Relaxed structures: BSb

One point defect at a time was put into BSb: Sb vacancy; Cu interstitial. The perfect cell has 32 atoms. Its lattice was held, and the atoms relaxed.

A neutral Sb vacancy in BSb (F-43m), 32-atom cell, spin-polarized, relaxed in PBEsol (VASP):
{"group": "I-43m", "cell": {"a": 10.467}, "sites": [["B", "8c", 0.1322, 0.1322, 0.8678], ["B", "24g", 0.1244, 0.3748, 0.6252], ["Sb", "6b", 0, 0, 0.5], ["Sb", "24g", 0.0016, 0.2488, 0.2488]]}

A neutral Cu interstitial in BSb (F-43m), 32-atom cell, relaxed in PBEsol (VASP):
{"group": "I-43m", "cell": {"a": 10.467}, "sites": [["B", "8c", 0.1246, 0.1246, 0.1246], ["B", "24g", 0.123, 0.3733, 0.3733], ["Cu", "2a", 0, 0, 0], ["Sb", "8c", 0.2498, 0.2498, 0.2498], ["Sb", "12d", 0, 0.25, 0.5], ["Sb", "12e", 0, 0, 0.2581]]}
